Crystal record: Mn2P (P63/mmc)

This crystal was derived from Mn2N (P63/mmc) by replacing N by P.

How was it computed?
Structure relaxed by r2SCAN in our DFT code. Relaxed separately: the hybrid HSE06 (our DFT code) and PBEsol (our DFT code).

Computing times, on virtual CPUs of a shared AMD EPYC server
Method | k-points | One run
r2SCAN (our DFT code) | 14×14×4 | 37 s on 1 CPU
r2SCAN (VASP) | 14×14×4 | not given
PBEsol (our DFT code) | 14×14×4 | 24 s on 1 CPU
revTPSS (VASP) | 14×14×4 | not given
TM (VASP) | 14×14×4 | not given
HSE06 (our DFT code) | 11×11×3 | 56 s on 2 CPUs
HISS (our DFT code) | 11×11×3 | 55 s on 2 CPUs
RPA@r2SCAN (VASP) | n/a | not given
PBEsol+DMFT (w2dynamics) | 26×26×6 | not given
One run is the wall time to compute the 6-atom cell from scratch, at fixed geometry with those k-points, plus any analysis of its bands, orbitals and charges, which differs between methods. The RPA's time for a cell covers about twenty starts of its program, on the primitive cell and several k-meshes, which count as one run. DMFT's k-points and times are for primitive cells, which can have fewer atoms, and one run covers its bands and all the iterations of its loop.

The properties listed below are for a state with no moment on Mn. The formation energy's elemental references include antiferromagnetic fcc Mn and orthorhombic P. HSE06 tends to make a metal's bands too wide and its moments too large, so a GGA is often nearer to measurement. The density of states is a broadened average over interpolated bands, and can be 20% or more from the value at the Fermi level itself.

Where are the atoms?
data_Mn2P
_symmetry_space_group_name_H-M 'P63/mmc'
_symmetry_Int_Tables_number 194
_cell_length_a 2.838
_cell_length_b 2.838
_cell_length_c 9.669
_cell_angle_alpha 90
_cell_angle_beta 90
_cell_angle_gamma 120
loop_
_atom_site_label
_atom_site_fract_x
_atom_site_fract_y
_atom_site_fract_z
P1 0.3333 0.6667 0.25
Mn1 0.6667 0.3333 0.0995

What does the calculation predict?
Property | Method and value
Formation energy (eV/atom) | r2SCAN gives 0.074, PBEsol gives −0.329
Volume per atom (Å³) | r2SCAN gives 11.24, HSE06 gives 10.93, PBEsol gives 10.89
Bulk modulus (GPa) | r2SCAN gives 225, HSE06 gives 248, PBEsol gives 235
Density of states at E_F (states/eV per atom) | r2SCAN gives 0.64, HSE06 gives 0.40, PBEsol gives 0.84

It has no band gap in r2SCAN, and the states at the Fermi level are mainly Mn d. It has none in HSE06 or HISS either. The machine-learned potential PET-OMat-S disagrees on the bulk modulus, giving 157 GPa. Dynamical mean-field theory (PBEsol+DMFT in w2dynamics; U = 6.8 eV and J = 0.76 eV on Mn d; a static U of 2 eV on P p) describes the paramagnet at 600 K. Such results depend on U and J, and some true Mott insulators stay metals. The paramagnet is a Fermi liquid. It has a mass enhancement of 1.7 and no large unscreened d moment.

What has been measured?
A sample of this composition has been made, with a cell that fits P-62m (Rundqvist, 1961).

What is known of its stability?
At 0 K, PBEsol finds no imaginary vibration at the zone centre. In r2SCAN it is unstable against its elements. The RPA's numerical error is about 5 meV per atom in a crystal with a clear gap and 15 in one without, or at times three times that, so it doesn't resolve smaller differences. Its formation energies count from magnetic elements whose own energies can be 0.1 to 0.2 eV per atom off. In RPA@r2SCAN (VASP), at the r2SCAN geometry, this crystal's formation energy from the elements is −0.190 eV/atom.